Relaxed structures: SrZrO3

A uniaxial stress strained SrZrO3 along [100]. Positive strain is tensile. The atoms and the rest of the lattice relaxed, so that the only stress is the imposed one.

SrZrO3 (Pnma), relaxed in CAM-B3LYP:
{"group": "Pnma", "cell": {"a": 5.841, "b": 8.209, "c": 5.79}, "sites": [["O", "4c", 0.0188, 0.75, 0.0731], ["O", "8d", 0.2148, 0.5385, 0.7146], ["Sr", "4c", 0.0301, 0.25, 0.4935], ["Zr", "4a", 0, 0, 0]]}

SrZrO3 (Pnma), -1.2% uniaxial strain along [100], relaxed in HSE06:
{"group": "Pnma", "cell": {"a": 5.756, "b": 8.211, "c": 5.802}, "sites": [["O", "4c", 0.017, 0.75, 0.0724], ["O", "8d", 0.2139, 0.5381, 0.7144], ["Sr", "4c", 0.0268, 0.25, 0.4949], ["Zr", "4a", 0, 0, 0]]}

SrZrO3 (Pnma), -1.2% uniaxial strain along [100], relaxed in PBEsol:
{"group": "Pnma", "cell": {"a": 5.745, "b": 8.18, "c": 5.783}, "sites": [["O", "4c", 0.019, 0.75, 0.0771], ["O", "8d", 0.2125, 0.5409, 0.7131], ["Sr", "4c", 0.0302, 0.25, 0.4938], ["Zr", "4a", 0, 0, 0]]}

SrZrO3 (Pnma), -1.2% uniaxial strain along [100], relaxed in r2SCAN:
{"group": "Pnma", "cell": {"a": 5.769, "b": 8.229, "c": 5.818}, "sites": [["O", "4c", 0.0171, 0.75, 0.0736], ["O", "8d", 0.2133, 0.5388, 0.7139], ["Sr", "4c", 0.0277, 0.25, 0.4947], ["Zr", "4a", 0, 0, 0]]}

SrZrO3 (Pnma), -1.2% uniaxial strain along [100], relaxed in CAM-B3LYP:
{"group": "Pnma", "cell": {"a": 5.771, "b": 8.23, "c": 5.814}, "sites": [["O", "4c", 0.0174, 0.75, 0.0721], ["O", "8d", 0.2134, 0.5379, 0.7138], ["Sr", "4c", 0.0272, 0.25, 0.4951], ["Zr", "4a", 0, 0, 0]]}

SrZrO3 (Pnma), +1.2% uniaxial strain along [100], relaxed in HSE06:
{"group": "Pnma", "cell": {"a": 5.896, "b": 8.173, "c": 5.755}, "sites": [["O", "4c", 0.0197, 0.75, 0.0738], ["O", "8d", 0.2162, 0.5389, 0.7154], ["Sr", "4c", 0.0326, 0.25, 0.4922], ["Zr", "4a", 0, 0, 0]]}

SrZrO3 (Pnma), +1.2% uniaxial strain along [100], relaxed in PBEsol:
{"group": "Pnma", "cell": {"a": 5.885, "b": 8.145, "c": 5.732}, "sites": [["O", "4c", 0.022, 0.75, 0.0782], ["O", "8d", 0.2143, 0.5413, 0.7134], ["Sr", "4c", 0.0361, 0.25, 0.4912], ["Zr", "4a", 0, 0, 0]]}

SrZrO3 (Pnma), +1.2% uniaxial strain along [100], relaxed in r2SCAN:
{"group": "Pnma", "cell": {"a": 5.91, "b": 8.191, "c": 5.769}, "sites": [["O", "4c", 0.02, 0.75, 0.075], ["O", "8d", 0.2154, 0.5395, 0.7146], ["Sr", "4c", 0.0335, 0.25, 0.492], ["Zr", "4a", 0, 0, 0]]}

SrZrO3 (Pnma), +1.2% uniaxial strain along [100], relaxed in CAM-B3LYP:
{"group": "Pnma", "cell": {"a": 5.911, "b": 8.191, "c": 5.767}, "sites": [["O", "4c", 0.0201, 0.75, 0.0737], ["O", "8d", 0.2157, 0.5387, 0.7148], ["Sr", "4c", 0.0332, 0.25, 0.4923], ["Zr", "4a", 0, 0, 0]]}

SrZrO3 (Pnma), +2.4% uniaxial strain along [100], relaxed in HSE06:
{"group": "Pnma", "cell": {"a": 5.966, "b": 8.157, "c": 5.732}, "sites": [["O", "4c", 0.0208, 0.75, 0.0741], ["O", "8d", 0.2166, 0.5389, 0.7153], ["Sr", "4c", 0.0358, 0.25, 0.4911], ["Zr", "4a", 0, 0, 0]]}

SrZrO3 (Pnma), +2.4% uniaxial strain along [100], relaxed in PBEsol:
{"group": "Pnma", "cell": {"a": 5.954, "b": 8.13, "c": 5.707}, "sites": [["O", "4c", 0.0232, 0.75, 0.0784], ["O", "8d", 0.2146, 0.5413, 0.713], ["Sr", "4c", 0.0394, 0.25, 0.4901], ["Zr", "4a", 0, 0, 0]]}

SrZrO3 (Pnma), +2.4% uniaxial strain along [100], relaxed in r2SCAN:
{"group": "Pnma", "cell": {"a": 5.98, "b": 8.175, "c": 5.745}, "sites": [["O", "4c", 0.0212, 0.75, 0.0752], ["O", "8d", 0.2158, 0.5395, 0.7143], ["Sr", "4c", 0.0367, 0.25, 0.491], ["Zr", "4a", 0, 0, 0]]}

SrZrO3 (Pnma), +2.4% uniaxial strain along [100], relaxed in CAM-B3LYP:
{"group": "Pnma", "cell": {"a": 5.981, "b": 8.174, "c": 5.744}, "sites": [["O", "4c", 0.0212, 0.75, 0.074], ["O", "8d", 0.2161, 0.5388, 0.7147], ["Sr", "4c", 0.0364, 0.25, 0.4912], ["Zr", "4a", 0, 0, 0]]}

SrZrO3 (Pnma), +2.4% uniaxial strain along [100], other dimensions held, relaxed in HSE06:
{"group": "Pnma", "cell": {"a": 5.966, "b": 8.191, "c": 5.779}, "sites": [["O", "4c", 0.0198, 0.75, 0.073], ["O", "8d", 0.218, 0.5383, 0.7172], ["Sr", "4c", 0.0336, 0.25, 0.4918], ["Zr", "4a", 0, 0, 0]]}

SrZrO3 (Pnma), +2.4% uniaxial strain along [100], other dimensions held, relaxed in PBEsol:
{"group": "Pnma", "cell": {"a": 5.954, "b": 8.161, "c": 5.758}, "sites": [["O", "4c", 0.0222, 0.75, 0.0775], ["O", "8d", 0.2162, 0.5408, 0.7152], ["Sr", "4c", 0.037, 0.25, 0.4907], ["Zr", "4a", 0, 0, 0]]}

SrZrO3 (Pnma), +2.4% uniaxial strain along [100], other dimensions held, relaxed in r2SCAN:
{"group": "Pnma", "cell": {"a": 5.98, "b": 8.209, "c": 5.794}, "sites": [["O", "4c", 0.0203, 0.75, 0.0742], ["O", "8d", 0.2173, 0.539, 0.7163], ["Sr", "4c", 0.0343, 0.25, 0.4916], ["Zr", "4a", 0, 0, 0]]}

SrZrO3 (Pnma), +2.4% uniaxial strain along [100], other dimensions held, relaxed in CAM-B3LYP:
{"group": "Pnma", "cell": {"a": 5.981, "b": 8.209, "c": 5.79}, "sites": [["O", "4c", 0.0204, 0.75, 0.0728], ["O", "8d", 0.2174, 0.5382, 0.7164], ["Sr", "4c", 0.0343, 0.25, 0.4919], ["Zr", "4a", 0, 0, 0]]}
